Relaxed structures: BiSbCl

In BiSbCl, every Cl atom was replaced by Br or I. Each began in the structure of BiSbCl, and the atoms and the lattice relaxed within its symmetry.

BiSbCl (Cm), unstable to distortion according to a learned potential, relaxed in PBE+D3(BJ):
{"group": "Cm", "cell": {"a": 18.563, "b": 4.225, "c": 12.178, "beta": 129.86}, "sites": [["Bi", "2a", 0.0841, 0.5, 0.8805], ["Bi", "2a", 0.1821, 0.5, 0.5809], ["Bi", "2a", 0.3274, 0, 0.424], ["Bi", "2a", 0.3724, 0, 0.106], ["Cl", "2a", 0.1634, 0.5, 0.3489], ["Cl", "2a", 0.2247, 0, 0.8263], ["Cl", "2a", 0.3407, 0, 0.6561], ["Cl", "2a", 0.424, 0.5, 0.9604], ["Sb", "2a", 0.0335, 0, 0.4178], ["Sb", "2a", 0.0909, 0, 0.0602], ["Sb", "2a", 0.2818, 0.5, 0.1551], ["Sb", "2a", 0.475, 0.5, 0.5838]]}

BiSbBr (Cm), held on the lattice of BiSbCl, relaxed in PBE+D3(BJ):
{"group": "Cm", "cell": {"a": 18.563, "b": 4.225, "c": 12.178, "beta": 129.86}, "sites": [["Bi", "2a", 0.0862, 0.5, 0.8723], ["Bi", "2a", 0.1806, 0.5, 0.5834], ["Bi", "2a", 0.3231, 0, 0.4133], ["Bi", "2a", 0.3847, 0, 0.13], ["Br", "2a", 0.1526, 0.5, 0.3289], ["Br", "2a", 0.2216, 0, 0.8259], ["Br", "2a", 0.3439, 0, 0.6664], ["Br", "2a", 0.4256, 0.5, 0.9698], ["Sb", "2a", 0.0316, 0, 0.4186], ["Sb", "2a", 0.0986, 0, 0.0563], ["Sb", "2a", 0.2816, 0.5, 0.1559], ["Sb", "2a", 0.47, 0.5, 0.5793]]}
